Relaxed structures: HfCo4Ag

In HfCo4Ag, one Co atom in 16 was replaced by Al, Ni or Rh. All runs used one cell of 24 atoms, in which the atoms and the lattice relaxed.

HfCo4Ag (F-43m), spin-polarized, relaxed in HSE06:
{"group": "F-43m", "cell": {"a": 6.989}, "sites": [["Ag", "4d", 0.25, 0.25, 0.75], ["Co", "16e", 0.1296, 0.1296, 0.3704], ["Hf", "4a", 0, 0, 0]]}

Al substituting for Co in HfCo4Ag (F-43m), 1 in 16, spin-polarized, relaxed in r2SCAN:
{"group": "R3m", "cell": {"a": 9.667, "c": 11.93}, "sites": [["Ag", "3a", 0, 0, 0.2498], ["Ag", "9b", 0.0007, 0.5003, 0.2504], ["Al", "3a", 0, 0, 0.621], ["Co", "9b", 0.004, 0.502, 0.6254], ["Co", "9b", 0.0822, 0.1643, 0.7921], ["Co", "9b", 0.1696, 0.0848, 0.4552], ["Co", "18c", 0.0006, 0.2505, 0.125], ["Hf", "3a", 0, 0, 0.0018], ["Hf", "9b", 0.006, 0.503, 0.0026]]}

Al substituting for Co in HfCo4Ag (F-43m), 1 in 16, spin-polarized, relaxed in PBEsol:
{"group": "R3m", "cell": {"a": 9.568, "c": 11.668}, "sites": [["Ag", "3a", 0, 0, 0.7515], ["Ag", "9b", 0.1668, 0.3336, 0.0828], ["Al", "3a", 0, 0, 0.3771], ["Co", "9b", 0.0836, 0.1672, 0.5442], ["Co", "9b", 0.1668, 0.0834, 0.2069], ["Co", "9b", 0.1679, 0.3357, 0.7088], ["Co", "18c", 0.0003, 0.2498, 0.8749], ["Hf", "3a", 0, 0, 0.9996], ["Hf", "9b", 0.1706, 0.3412, 0.3314]]}

Al substituting for Co in HfCo4Ag (F-43m), 1 in 16, spin-polarized, relaxed in HSE06:
{"group": "R3m", "cell": {"a": 9.866, "c": 12.184}, "sites": [["Ag", "3a", 0, 0, 0.2501], ["Ag", "9b", 0.1676, 0.3352, 0.5825], ["Al", "3a", 0, 0, 0.6174], ["Co", "9b", 0.0026, 0.5013, 0.6309], ["Co", "9b", 0.081, 0.1619, 0.7913], ["Co", "9b", 0.1729, 0.0864, 0.4523], ["Co", "18c", 0.0048, 0.2516, 0.1266], ["Hf", "3a", 0, 0, 0.9996], ["Hf", "9b", 0.0047, 0.5024, 0.0008]]}

Ni substituting for Co in HfCo4Ag (F-43m), 1 in 16, spin-polarized, relaxed in r2SCAN:
{"group": "R3m", "cell": {"a": 9.6, "c": 11.95}, "sites": [["Ag", "3a", 0, 0, 0.2507], ["Ag", "9b", 0.0001, 0.5001, 0.25], ["Co", "9b", 0.0005, 0.5002, 0.6254], ["Co", "9b", 0.0821, 0.1641, 0.7927], ["Co", "9b", 0.1692, 0.0846, 0.4563], ["Co", "18c", 0.0004, 0.251, 0.125], ["Hf", "3a", 0, 0, 0.0029], ["Hf", "9b", 0.1696, 0.3391, 0.3339], ["Ni", "3a", 0, 0, 0.622]]}

Ni substituting for Co in HfCo4Ag (F-43m), 1 in 16, spin-polarized, relaxed in PBEsol:
{"group": "R3m", "cell": {"a": 9.499, "c": 11.739}, "sites": [["Ag", "3a", 0, 0, 0.2495], ["Ag", "9b", 0.001, 0.5005, 0.2502], ["Co", "9b", 0.0828, 0.1657, 0.7936], ["Co", "9b", 0.1662, 0.0831, 0.457], ["Co", "9b", 0.1668, 0.3336, 0.9577], ["Co", "18c", 0.0831, 0.4162, 0.7916], ["Hf", "3a", 0, 0, 0.0011], ["Hf", "9b", 0.1676, 0.3351, 0.3334], ["Ni", "3a", 0, 0, 0.6242]]}

Ni substituting for Co in HfCo4Ag (F-43m), 1 in 16, spin-polarized, relaxed in HSE06:
{"group": "R3m", "cell": {"a": 9.841, "c": 12.156}, "sites": [["Ag", "3a", 0, 0, 0.2514], ["Ag", "9b", 0.0001, 0.5, 0.2496], ["Co", "9b", 0.0812, 0.1623, 0.7967], ["Co", "9b", 0.1683, 0.3365, 0.9622], ["Co", "9b", 0.1733, 0.0867, 0.4546], ["Co", "18c", 0.0048, 0.2508, 0.1241], ["Hf", "3a", 0, 0, 0.0022], ["Hf", "9b", 0.1708, 0.3415, 0.3322], ["Ni", "3a", 0, 0, 0.6156]]}

Rh substituting for Co in HfCo4Ag (F-43m), 1 in 16, spin-polarized, relaxed in r2SCAN:
{"group": "R3m", "cell": {"a": 9.634, "c": 12.055}, "sites": [["Ag", "3a", 0, 0, 0.2491], ["Ag", "9b", 0.1686, 0.3371, 0.583], ["Co", "9b", 0.084, 0.1681, 0.7969], ["Co", "9b", 0.1669, 0.3338, 0.9595], ["Co", "9b", 0.1703, 0.0852, 0.4514], ["Co", "18c", 0.0007, 0.2505, 0.1254], ["Hf", "3a", 0, 0, 0.004], ["Hf", "9b", 0.1685, 0.3369, 0.3331], ["Rh", "3a", 0, 0, 0.623]]}

Rh substituting for Co in HfCo4Ag (F-43m), 1 in 16, spin-polarized, relaxed in PBEsol:
{"group": "R3m", "cell": {"a": 9.532, "c": 11.84}, "sites": [["Ag", "3a", 0, 0, 0.2486], ["Ag", "9b", 0.1682, 0.3363, 0.5831], ["Co", "9b", 0.0841, 0.1682, 0.7971], ["Co", "9b", 0.1667, 0.3334, 0.9583], ["Co", "9b", 0.1677, 0.0839, 0.4528], ["Co", "18c", 0.0832, 0.4164, 0.7922], ["Hf", "3a", 0, 0, 0.0023], ["Hf", "9b", 0.1667, 0.3335, 0.3327], ["Rh", "3a", 0, 0, 0.6241]]}
